Relaxed structures: Co

The outermost plane of Co on both faces of a (0001) film of Co was replaced by Cu, Rh or Ir. The film has 6 atoms in its cell. They relaxed, at the in-plane lattice that an earlier step gave it.

A (0001) film of Co, about 12 Å thick, spin-polarized, relaxed in PBE (VASP):
6
Lattice="2.4965 0 0 -1.2483 2.1621 0 0 0 23.0579" pbc="T T F"
Co 1.248 0.721 6.542
Co 0 1.441 8.488
Co 1.248 0.721 10.539
Co 0 1.441 12.519
Co 1.248 0.721 14.57
Co 0 1.441 16.516

A (0001) film of Co, about 12 Å thick, with Cu for the outermost Co, spin-polarized, relaxed in PBE (VASP):
6
Lattice="2.4965 0 0 -1.2483 2.1621 0 0 0 23.0102" pbc="T T F"
Cu 1.248 0.721 6.4
Co 0 1.441 8.521
Co 1.248 0.721 10.477
Co 0 1.441 12.533
Co 1.248 0.721 14.489
Cu 0 1.441 16.61

A (0001) film of Co, about 12 Å thick, with Rh for the outermost Co, spin-polarized, relaxed in PBE (VASP):
6
Lattice="2.4965 0 0 -1.2483 2.1621 0 0 0 23.0102" pbc="T T F"
Rh 1.248 0.721 6.357
Co 0 1.441 8.495
Co 1.248 0.721 10.493
Co 0 1.441 12.517
Co 1.248 0.721 14.516
Rh 0 1.441 16.653

A (0001) film of Co, about 12 Å thick, with Ir for the outermost Co, spin-polarized, relaxed in PBE (VASP):
6
Lattice="2.4965 0 0 -1.2483 2.1621 0 0 0 23.0102" pbc="T T F"
Ir 1.248 0.721 6.332
Co 0 1.441 8.5
Co 1.248 0.721 10.493
Co 0 1.441 12.517
Co 1.248 0.721 14.511
Ir 0 1.441 16.679
